Crystal record: Ca3CdCu2O6 (P2/m)

The starting structure is that of CaCuO2 (P4/mmm), with 1/3 of the Cu replaced by Cd in one ordered arrangement.

How was it computed?
We optimised the atoms and lattice with plane-wave PBE, keeping the symmetry. For comparison we relaxed it with the machine-learned potential SevenNet-0 and r2SCAN.

Computing times, on virtual CPUs of a shared Intel Xeon (Granite Rapids) server
Method | k-points | One run
PBE | 6×8×4 | 41 s on 1 CPU
r2SCAN | 6×8×4 | 74 s on 1 CPU
SevenNet-0 | n/a | under 1 s on 1 CPU
One run is the wall time to compute the 12-atom cell from scratch, at fixed geometry with those k-points, plus any analysis of its bands, orbitals and charges, which differs between methods.

A machine-learned potential finds that this structure, once disturbed, distorts and gains at least 22 meV per atom. The density of states is a broadened average over interpolated bands, and can be 20% or more from the value at the Fermi level itself.

Where are the atoms?
The crystal is monoclinic (P2/m). Its primitive cell in POSCAR format:
Ca3CdCu2O6
1.0
5.0726 0 0.0917
0 4.0637 0
-0.9524 0 7.5142
O Ca Cu Cd
6 3 2 1
Direct
0 0.5 0
0.6268 0 0.8194
0.3185 0.5 0.663
0 0 0.5
0.6815 0.5 0.337
0.3732 0 0.1806
0.5 0.5 0
0.8088 0.5 0.6517
0.1912 0.5 0.3483
0.3132 0 0.6636
0.6868 0 0.3364
0 0 0

What is known of its stability?
At 0 K, SevenNet-0 finds it unstable, with imaginary vibration at the zone centre (down to 102i cm⁻¹).

What does the calculation predict?
Formation energy (eV/atom): PBE gives −1.734, SevenNet-0 gives −1.774, r2SCAN gives −1.961
Volume per atom (Å³): PBE gives 12.94, SevenNet-0 gives 12.91, r2SCAN gives 12.48
Bulk modulus (GPa): SevenNet-0 gives 106
Density of states within 0.4 eV of E_F (states/eV per atom): PBE gives 0.14, r2SCAN gives 0.13

It has no band gap in PBE, and the states at the Fermi level are mainly Cu d and O p.